Relaxed structures: BaNbO3

In BaNbO3, a fraction x of the Nb atoms was replaced by Ru. Every composition used one cell of 10 atoms with 2 of these sites, and the atoms and the lattice relaxed.

BaNbO3 (Pm-3m), relaxed in PBE (our DFT code):
{"group": "Pm-3m", "cell": {"a": 4.121}, "sites": [["Ba", "1b", 0.5, 0.5, 0.5], ["Nb", "1a", 0, 0, 0], ["O", "3d", 0, 0, 0.5]]}

BaNbO3 (Pm-3m), relaxed in PW91 (VASP):
{"group": "Pm-3m", "cell": {"a": 4.117}, "sites": [["Ba", "1b", 0.5, 0.5, 0.5], ["Nb", "1a", 0, 0, 0], ["O", "3d", 0, 0, 0.5]]}

Ba2NbRuO6 (Fm-3m), spin-polarized, relaxed in PW91 (VASP):
{"group": "Fm-3m", "cell": {"a": 8.141}, "sites": [["Ba", "8c", 0.25, 0.25, 0.25], ["Nb", "4a", 0, 0, 0], ["O", "24e", 0, 0, 0.247], ["Ru", "4b", 0, 0, 0.5]]}

BaRuO3 (Pm-3m), spin-polarized, relaxed in PBE (our DFT code):
{"group": "Pm-3m", "cell": {"a": 4.037}, "sites": [["Ba", "1a", 0, 0, 0], ["O", "3c", 0, 0.5, 0.5], ["Ru", "1b", 0.5, 0.5, 0.5]]}
